Relaxed structures: Ga2B2N3Sb

Superlattices of Ga2B2N3Sb and Al2B2N3Sb were built with (0001) interfaces. Each has n planes of Ga and then n of Al, and n was varied. Indices refer to the conventional cell of the ordered crystal (R3m). Each stands free: its atoms and lattice relaxed, so the two kinds of layer share one in-plane lattice. The two pure crystals are given unstrained, in the same structure.

Ga2B2N3Sb (R3m), unstable to distortion according to a learned potential, relaxed in rev-vdW-DF2 (VASP):
{"group": "R3m", "cell": {"a": 2.872, "c": 39.103}, "sites": [["B", "3a", 0, 0, 0.2578], ["B", "3a", 0, 0, 0.9773], ["Ga", "3a", 0, 0, 0.5308], ["Ga", "3a", 0, 0, 0.7078], ["N", "3a", 0, 0, 0.2192], ["N", "3a", 0, 0, 0.6565], ["N", "3a", 0, 0, 0.9379], ["Sb", "3a", 0, 0, 0.4625]]}

AlGaB2N3Sb (R3m), 1 + 1 superlattice, unstable to distortion according to a learned potential, relaxed in rev-vdW-DF2 (VASP):
{"group": "R3m", "cell": {"a": 2.875, "c": 38.702}, "sites": [["Al", "3a", 0, 0, 0.7075], ["B", "3a", 0, 0, 0.258], ["B", "3a", 0, 0, 0.9779], ["Ga", "3a", 0, 0, 0.5304], ["N", "3a", 0, 0, 0.219], ["N", "3a", 0, 0, 0.6577], ["N", "3a", 0, 0, 0.9382], ["Sb", "3a", 0, 0, 0.4614]]}

AlGaB2N3Sb (R3m), 2 + 2 superlattice, unstable to distortion according to a learned potential, relaxed in r2SCAN+rVV10 (VASP):
{"group": "R3m", "cell": {"a": 2.851, "c": 78.202}, "sites": [["Al", "3a", 0, 0, 0.2337], ["Al", "3a", 0, 0, 0.6468], ["B", "3a", 0, 0, 0.0112], ["B", "3a", 0, 0, 0.3708], ["B", "3a", 0, 0, 0.5117], ["B", "3a", 0, 0, 0.8715], ["Ga", "3a", 0, 0, 0.1466], ["Ga", "3a", 0, 0, 0.7342], ["N", "3a", 0, 0, 0.0307], ["N", "3a", 0, 0, 0.1722], ["N", "3a", 0, 0, 0.3901], ["N", "3a", 0, 0, 0.5315], ["N", "3a", 0, 0, 0.6713], ["N", "3a", 0, 0, 0.8912], ["Sb", "3a", 0, 0, 0.2683], ["Sb", "3a", 0, 0, 0.7682]]}

AlGaB2N3Sb (R3m), 2 + 2 superlattice, unstable to distortion according to a learned potential, relaxed in rev-vdW-DF2 (VASP):
{"group": "R3m", "cell": {"a": 2.863, "c": 77.915}, "sites": [["Al", "3a", 0, 0, 0.3538], ["Al", "3a", 0, 0, 0.7658], ["B", "3a", 0, 0, 0.1284], ["B", "3a", 0, 0, 0.4883], ["B", "3a", 0, 0, 0.6294], ["B", "3a", 0, 0, 0.9892], ["Ga", "3a", 0, 0, 0.2657], ["Ga", "3a", 0, 0, 0.8538], ["N", "3a", 0, 0, 0.1086], ["N", "3a", 0, 0, 0.329], ["N", "3a", 0, 0, 0.4684], ["N", "3a", 0, 0, 0.61], ["N", "3a", 0, 0, 0.8278], ["N", "3a", 0, 0, 0.9695], ["Sb", "3a", 0, 0, 0.2314], ["Sb", "3a", 0, 0, 0.7309]]}

Al2B2N3Sb (R3m), unstable to distortion according to a learned potential, relaxed in r2SCAN+rVV10 (VASP):
{"group": "R3m", "cell": {"a": 2.842, "c": 38.912}, "sites": [["Al", "3a", 0, 0, 0.2937], ["Al", "3a", 0, 0, 0.4673], ["B", "3a", 0, 0, 0.0227], ["B", "3a", 0, 0, 0.7424], ["N", "3a", 0, 0, 0.0623], ["N", "3a", 0, 0, 0.3431], ["N", "3a", 0, 0, 0.7818], ["Sb", "3a", 0, 0, 0.5367]]}

Al2B2N3Sb (R3m), unstable to distortion according to a learned potential, relaxed in rev-vdW-DF2 (VASP):
{"group": "R3m", "cell": {"a": 2.852, "c": 38.654}, "sites": [["Al", "3a", 0, 0, 0.2924], ["Al", "3a", 0, 0, 0.4681], ["B", "3a", 0, 0, 0.0221], ["B", "3a", 0, 0, 0.7423], ["N", "3a", 0, 0, 0.0621], ["N", "3a", 0, 0, 0.3426], ["N", "3a", 0, 0, 0.782], ["Sb", "3a", 0, 0, 0.5384]]}
